Relaxed structures: Ag3CuIn4Te8

In Ag3CuIn4Te8, every In atom was replaced by Al, Y or Tl. Each began in the structure of Ag3CuIn4Te8, and the atoms and the lattice relaxed within its symmetry.

Ag3CuIn4Te8 (P-4), relaxed in r2SCAN (VASP):
{"group": "P-4", "cell": {"a": 6.429, "c": 12.8}, "sites": [["Ag", "1a", 0, 0, 0], ["Ag", "2g", 0, 0.5, 0.2574], ["Cu", "1d", 0.5, 0.5, 0.5], ["In", "1b", 0, 0, 0.5], ["In", "1c", 0.5, 0.5, 0], ["In", "2g", 0, 0.5, 0.7463], ["Te", "4h", 0.2433, 0.2503, 0.1275], ["Te", "4h", 0.2637, 0.7342, 0.3833]]}

Ag3CuIn4Te8 (P-4), relaxed in PBEsol (VASP):
{"group": "P-4", "cell": {"a": 6.357, "c": 12.717}, "sites": [["Ag", "1a", 0, 0, 0], ["Ag", "2g", 0, 0.5, 0.2572], ["Cu", "1d", 0.5, 0.5, 0.5], ["In", "1b", 0, 0, 0.5], ["In", "1c", 0.5, 0.5, 0], ["In", "2g", 0, 0.5, 0.7465], ["Te", "4h", 0.2383, 0.2505, 0.1275], ["Te", "4h", 0.2632, 0.7299, 0.3829]]}

Ag3CuAl4Te8 (P-4), relaxed in PBEsol (VASP):
{"group": "P-4", "cell": {"a": 6.203, "c": 12.117}, "sites": [["Ag", "1a", 0, 0, 0], ["Ag", "2g", 0, 0.5, 0.256], ["Al", "1b", 0, 0, 0.5], ["Al", "1c", 0.5, 0.5, 0], ["Al", "2g", 0, 0.5, 0.7465], ["Cu", "1d", 0.5, 0.5, 0.5], ["Te", "4h", 0.2463, 0.2621, 0.6174], ["Te", "4h", 0.25, 0.7371, 0.8728]]}

Ag3CuY4Te8 (P-4), relaxed in PBEsol (VASP):
{"group": "P-4", "cell": {"a": 6.443, "c": 13.339}, "sites": [["Ag", "1a", 0, 0, 0], ["Ag", "2g", 0, 0.5, 0.2608], ["Cu", "1d", 0.5, 0.5, 0.5], ["Te", "4h", 0.2252, 0.2536, 0.128], ["Te", "4h", 0.2665, 0.7207, 0.3838], ["Y", "1b", 0, 0, 0.5], ["Y", "1c", 0.5, 0.5, 0], ["Y", "2g", 0, 0.5, 0.7478]]}

Ag3CuTl4Te8 (P-4), relaxed in PBEsol (VASP):
{"group": "P-4", "cell": {"a": 6.397, "c": 12.99}, "sites": [["Ag", "1a", 0, 0, 0], ["Ag", "2g", 0, 0.5, 0.2576], ["Cu", "1d", 0.5, 0.5, 0.5], ["Te", "4h", 0.2266, 0.2504, 0.1276], ["Te", "4h", 0.2647, 0.7179, 0.3828], ["Tl", "1b", 0, 0, 0.5], ["Tl", "1c", 0.5, 0.5, 0], ["Tl", "2g", 0, 0.5, 0.7465]]}

Ag3CuY4Te8 (P-4), held on the lattice of Ag3CuIn4Te8, relaxed in r2SCAN (VASP):
{"group": "P-4", "cell": {"a": 6.429, "c": 12.803}, "sites": [["Ag", "1a", 0, 0, 0], ["Ag", "2g", 0, 0.5, 0.273], ["Cu", "1d", 0.5, 0.5, 0.5], ["Te", "4h", 0.2161, 0.2636, 0.1285], ["Te", "4h", 0.2707, 0.2767, 0.6159], ["Y", "1b", 0, 0, 0.5], ["Y", "1c", 0.5, 0.5, 0], ["Y", "2g", 0, 0.5, 0.7571]]}

Ag3CuY4Te8 (P-4), held on the lattice of Ag3CuIn4Te8, relaxed in PBEsol (VASP):
{"group": "P-4", "cell": {"a": 6.357, "c": 12.716}, "sites": [["Ag", "1a", 0, 0, 0], ["Ag", "2g", 0, 0.5, 0.2802], ["Cu", "1d", 0.5, 0.5, 0.5], ["Te", "4h", 0.2069, 0.2715, 0.1285], ["Te", "4h", 0.2658, 0.2841, 0.617], ["Y", "1b", 0, 0, 0.5], ["Y", "1c", 0.5, 0.5, 0], ["Y", "2g", 0, 0.5, 0.7649]]}
